Relaxed structures from a DFT study of Nb on Ga's site in GaAs (F-43m)

They can include metastable forms and reference structures, such as a clean host or a free molecule. Learned potentials proposed many of the starting structures, and made any amorphous part.

A periodic cell (As27Ga26Nb, charge -2, net moment 2 μB), relaxed in DD-RSH-CAM:
54
Lattice="-8.502 0 8.502 0 8.502 8.502 -8.502 8.502 0" pbc="T T T"
As -4.271 4.256 4.233
As -7.098 7.122 4.184
As -9.937 9.917 4.23
Ga -8.48 2.944 5.62
Ga -5.691 5.705 5.626
Ga -8.501 8.501 5.648
Ga -2.844 2.841 5.661
Ga -2.076 7.801 6.422
As -7.06 4.284 7.083
As -4.287 7.013 7.132
As -9.934 7.092 7.072
As -12.775 9.917 7.07
As -7.084 9.927 7.071
As -9.938 12.786 7.067
Ga -11.384 2.942 8.525
Ga -8.51 5.681 8.495
Ga -11.357 8.501 8.506
Ga -5.665 8.505 8.492
Ga -14.228 11.283 8.527
Ga -8.522 11.351 8.482
Ga -11.432 14.072 8.592
As -9.971 15.634 9.784
As -9.922 4.283 9.946
As -12.819 7.122 9.911
As -7.081 7.092 9.921
As -15.648 9.806 9.864
As -9.933 9.928 9.921
As -4.256 9.943 9.913
As -7.117 12.803 9.89
As -12.784 12.615 9.995
Ga -11.378 5.704 11.316
Ga -8.51 8.505 11.338
Ga -2.837 8.475 11.302
Ga -16.981 11.284 11.283
Ga -5.703 11.36 11.303
Ga -14.181 14.119 11.326
Ga -8.574 14.262 11.251
Ga -14.111 8.661 11.4
Ga -11.402 11.198 11.474
As -9.865 7.008 12.715
As -15.507 12.614 12.725
As -9.932 12.799 12.676
As -12.774 15.588 12.734
As -7.092 9.941 12.751
As -12.53 9.636 12.976
Ga -14.03 11.196 14.106
Ga -16.91 14.07 14.078
Ga -5.703 8.474 14.17
Ga -11.35 14.155 14.157
As -10.266 10.275 15.238
As -15.721 15.633 15.54
As -12.83 12.8 15.578
Nb -8.818 8.771 16.688
Ga -14.255 14.262 16.938

A periodic cell (As27Ga26Nb, charge -4), relaxed in DD-RSH-CAM:
54
Lattice="-8.502 0 8.502 0 8.502 8.502 -8.502 8.502 0" pbc="T T T"
Ga -2.371 2.337 0.433
As -7.158 7.152 4.111
As -4.297 4.286 4.208
As -9.951 9.949 4.21
Ga -2.862 2.864 5.645
Ga -5.746 5.744 5.558
Ga -8.527 8.511 5.632
Ga -8.05 2.319 6.148
Ga -2.277 7.923 6.222
As -7.026 4.337 7.076
As -4.344 6.983 7.112
As -9.948 7.073 7.055
As -12.795 9.947 7.06
As -7.09 9.928 7.061
As -9.945 12.803 7.062
Ga -8.513 5.68 8.492
Ga -11.369 8.51 8.481
Ga -5.687 8.496 8.496
Ga -8.527 11.35 8.481
Ga -14.18 11.391 8.569
Ga -11.376 14.162 8.602
As -15.827 9.974 9.681
As -9.937 15.791 9.729
As -12.892 7.153 9.85
As -7.069 7.056 9.935
As -9.942 9.927 9.92
As -7.155 12.863 9.852
As -9.929 4.338 9.979
As -4.338 9.88 10.014
As -12.689 12.675 10.032
Ga -14.296 8.737 11.213
Ga -8.707 14.239 11.248
Ga -8.44 2.888 11.327
Ga -11.446 5.744 11.262
Ga -8.508 8.493 11.321
Ga -5.744 11.415 11.265
Ga -14.138 14.126 11.371
Ga -11.374 16.909 11.355
Ga -11.308 11.271 11.538
As -9.886 6.975 12.664
As -6.986 9.871 12.671
As -12.683 9.681 12.821
As -15.475 12.671 12.819
As -12.667 15.446 12.838
As -9.692 12.613 12.86
Ga -16.901 14.157 14.138
Ga -14.148 16.902 14.139
Ga -13.97 11.266 14.198
Ga -11.278 13.923 14.224
As -10.57 10.477 14.919
As -15.776 15.789 15.58
As -12.644 12.61 15.811
Nb -9.159 9.121 16.351
Ga -14.256 14.234 16.806

A periodic cell (As27Ga26Nb, charge -3, net moment 1 μB), relaxed in DD-RSH-CAM:
54
Lattice="-8.502 0 8.502 0 8.502 8.502 -8.502 8.502 0" pbc="T T T"
Ga -2.906 2.872 0.123
As -7.124 7.115 4.146
As -4.273 4.264 4.221
As -9.931 9.926 4.229
Ga -5.714 5.707 5.597
Ga -8.501 8.492 5.641
Ga -2.838 2.855 5.66
Ga -8.3 2.608 5.84
Ga -2.17 7.845 6.352
As -7.029 4.282 7.09
As -4.303 6.963 7.141
As -9.931 7.077 7.073
As -12.77 9.931 7.069
As -7.082 9.914 7.077
As -9.925 12.798 7.073
Ga -8.503 5.662 8.49
Ga -11.358 8.505 8.502
Ga -5.661 8.483 8.496
Ga -8.514 11.348 8.491
Ga -14.188 11.326 8.563
Ga -11.363 14.119 8.629
As -9.855 15.723 9.711
As -15.745 9.866 9.75
As -12.857 7.13 9.879
As -7.061 7.05 9.93
As -9.92 9.915 9.932
As -7.112 12.817 9.883
As -9.933 4.293 9.957
As -4.273 9.889 9.971
As -12.705 12.633 10.03
Ga -11.403 5.728 11.297
Ga -8.483 8.483 11.332
Ga -14.216 8.686 11.296
Ga -16.963 11.313 11.294
Ga -5.699 11.357 11.287
Ga -8.634 14.216 11.251
Ga -11.281 16.921 11.294
Ga -14.128 14.116 11.357
Ga -11.336 11.217 11.528
As -9.867 6.999 12.703
As -6.994 9.875 12.707
As -15.504 12.654 12.761
As -9.768 12.657 12.813
As -12.683 15.532 12.773
As -12.626 9.641 12.889
Ga -14.032 11.214 14.126
Ga -16.885 14.136 14.134
Ga -11.285 14.038 14.18
Ga -14.161 16.911 14.181
As -10.537 10.4 15.083
As -12.836 12.791 15.639
As -15.822 15.804 15.589
Nb -9.045 9.051 16.507
Ga -14.337 14.316 16.877
